Relaxed structures: Ti6NbMoC4

In Ti6NbMoC4, every Nb atom was replaced by V, Zr or W. Each began in the structure of Ti6NbMoC4, and the atoms and the lattice relaxed within its symmetry.

Ti6NbMoC4 (R3m), relaxed in SOGGA (VASP):
{"group": "R3m", "cell": {"a": 6.019, "c": 14.647}, "sites": [["C", "3a", 0, 0, 0.1249], ["C", "9b", 0.0032, 0.5016, 0.6241], ["Mo", "3a", 0, 0, 0.8797], ["Nb", "3a", 0, 0, 0.3719], ["Ti", "9b", 0.0074, 0.5037, 0.8749], ["Ti", "9b", 0.1701, 0.3403, 0.7089]]}

Ti6NbMoC4 (R3m), relaxed in LDA (GPAW):
{"group": "R3m", "cell": {"a": 5.979, "c": 14.552}, "sites": [["C", "3a", 0, 0, 0.1248], ["C", "9b", 0.0031, 0.5015, 0.6241], ["Mo", "3a", 0, 0, 0.8796], ["Nb", "3a", 0, 0, 0.372], ["Ti", "9b", 0.0066, 0.5033, 0.8748], ["Ti", "9b", 0.1698, 0.3396, 0.709]]}

Ti6NbMoC4 (R3m), relaxed in HSE03+SOC (our DFT code):
{"group": "R3m", "cell": {"a": 6.05, "c": 14.695}, "sites": [["C", "3a", 0, 0, 0.1249], ["C", "9b", 0.0031, 0.5015, 0.6241], ["Mo", "3a", 0, 0, 0.8798], ["Nb", "3a", 0, 0, 0.3717], ["Ti", "9b", 0.008, 0.504, 0.8751], ["Ti", "9b", 0.1711, 0.3422, 0.7087]]}

Ti6VMoC4 (R3m), relaxed in SOGGA (VASP):
{"group": "R3m", "cell": {"a": 5.948, "c": 14.539}, "sites": [["C", "3a", 0, 0, 0.1245], ["C", "9b", 0.1686, 0.3372, 0.9598], ["Mo", "3a", 0, 0, 0.8822], ["Ti", "9b", 0.0038, 0.5019, 0.8735], ["Ti", "9b", 0.1677, 0.3354, 0.7103], ["V", "3a", 0, 0, 0.3626]]}

Ti6VMoC4 (R3m), relaxed in HSE06 (our DFT code):
{"group": "R3m", "cell": {"a": 5.968, "c": 14.571}, "sites": [["C", "3a", 0, 0, 0.1244], ["C", "9b", 0.1693, 0.3387, 0.9604], ["Mo", "3a", 0, 0, 0.8824], ["Ti", "9b", 0.0038, 0.5019, 0.8734], ["Ti", "9b", 0.1683, 0.3365, 0.7103], ["V", "3a", 0, 0, 0.3611]]}

Ti6VMoC4 (R3m), relaxed in HSE03+SOC (our DFT code):
{"group": "R3m", "cell": {"a": 5.973, "c": 14.59}, "sites": [["C", "3a", 0, 0, 0.1244], ["C", "9b", 0.1693, 0.3385, 0.9603], ["Mo", "3a", 0, 0, 0.8824], ["Ti", "9b", 0.0042, 0.5021, 0.8735], ["Ti", "9b", 0.1683, 0.3367, 0.7102], ["V", "3a", 0, 0, 0.3611]]}

Ti6ZrMoC4 (R3m), relaxed in SOGGA (VASP):
{"group": "R3m", "cell": {"a": 6.083, "c": 14.797}, "sites": [["C", "3a", 0, 0, 0.1244], ["C", "9b", 0.0073, 0.5037, 0.6228], ["Mo", "3a", 0, 0, 0.878], ["Ti", "9b", 0.016, 0.508, 0.877], ["Ti", "9b", 0.1733, 0.3465, 0.7067], ["Zr", "3a", 0, 0, 0.3779]]}

Ti6ZrMoC4 (R3m), relaxed in r2SCAN (our DFT code):
{"group": "R3m", "cell": {"a": 6.147, "c": 14.939}, "sites": [["C", "3a", 0, 0, 0.1244], ["C", "9b", 0.0073, 0.5037, 0.6228], ["Mo", "3a", 0, 0, 0.878], ["Ti", "9b", 0.0172, 0.5086, 0.8773], ["Ti", "9b", 0.1741, 0.3482, 0.7065], ["Zr", "3a", 0, 0, 0.3777]]}

Ti6ZrMoC4 (R3m), relaxed in HSE06 (our DFT code):
{"group": "R3m", "cell": {"a": 6.11, "c": 14.856}, "sites": [["C", "3a", 0, 0, 0.1243], ["C", "9b", 0.0071, 0.5035, 0.623], ["Mo", "3a", 0, 0, 0.8774], ["Ti", "9b", 0.0168, 0.5084, 0.8776], ["Ti", "9b", 0.1744, 0.3488, 0.7063], ["Zr", "3a", 0, 0, 0.3776]]}

Ti6ZrMoC4 (R3m), relaxed in HSE03+SOC (our DFT code):
{"group": "R3m", "cell": {"a": 6.116, "c": 14.866}, "sites": [["C", "3a", 0, 0, 0.1243], ["C", "9b", 0.0071, 0.5036, 0.623], ["Mo", "3a", 0, 0, 0.8777], ["Ti", "9b", 0.0173, 0.5086, 0.8775], ["Ti", "9b", 0.1745, 0.349, 0.7063], ["Zr", "3a", 0, 0, 0.3776]]}

Ti6WMoC4 (R3m), relaxed in SOGGA (VASP):
{"group": "R3m", "cell": {"a": 5.979, "c": 14.533}, "sites": [["C", "3a", 0, 0, 0.1249], ["C", "9b", 0.1669, 0.3338, 0.9583], ["Mo", "3a", 0, 0, 0.8823], ["Ti", "9b", 0.0019, 0.5009, 0.8728], ["Ti", "9b", 0.1678, 0.3356, 0.7104], ["W", "3a", 0, 0, 0.3686]]}

Ti6WMoC4 (R3m), relaxed in LDA (GPAW):
{"group": "R3m", "cell": {"a": 5.941, "c": 14.445}, "sites": [["C", "3a", 0, 0, 0.1249], ["C", "9b", 0.1671, 0.3341, 0.9583], ["Mo", "3a", 0, 0, 0.8823], ["Ti", "9b", 0.0011, 0.5006, 0.8726], ["Ti", "9b", 0.1674, 0.3349, 0.7105], ["W", "3a", 0, 0, 0.3683]]}

Ti6WMoC4 (R3m), relaxed in r2SCAN (our DFT code):
{"group": "R3m", "cell": {"a": 6.033, "c": 14.677}, "sites": [["C", "3a", 0, 0, 0.1249], ["C", "9b", 0.1672, 0.3345, 0.9585], ["Mo", "3a", 0, 0, 0.883], ["Ti", "9b", 0.0024, 0.5012, 0.8725], ["Ti", "9b", 0.1681, 0.3363, 0.7105], ["W", "3a", 0, 0, 0.3674]]}

Ti6WMoC4 (R3m), relaxed in HSE06 (our DFT code):
{"group": "R3m", "cell": {"a": 6.005, "c": 14.566}, "sites": [["C", "3a", 0, 0, 0.1249], ["C", "9b", 0.167, 0.334, 0.9583], ["Mo", "3a", 0, 0, 0.8827], ["Ti", "9b", 0.0031, 0.5015, 0.8729], ["Ti", "9b", 0.1685, 0.3369, 0.7102], ["W", "3a", 0, 0, 0.3679]]}

Ti6WMoC4 (R3m), relaxed in HSE03+SOC (our DFT code):
{"group": "R3m", "cell": {"a": 6.01, "c": 14.583}, "sites": [["C", "3a", 0, 0, 0.1249], ["C", "9b", 0.167, 0.3341, 0.9583], ["Mo", "3a", 0, 0, 0.8828], ["Ti", "9b", 0.0034, 0.5017, 0.8729], ["Ti", "9b", 0.1686, 0.3371, 0.7102], ["W", "3a", 0, 0, 0.3679]]}
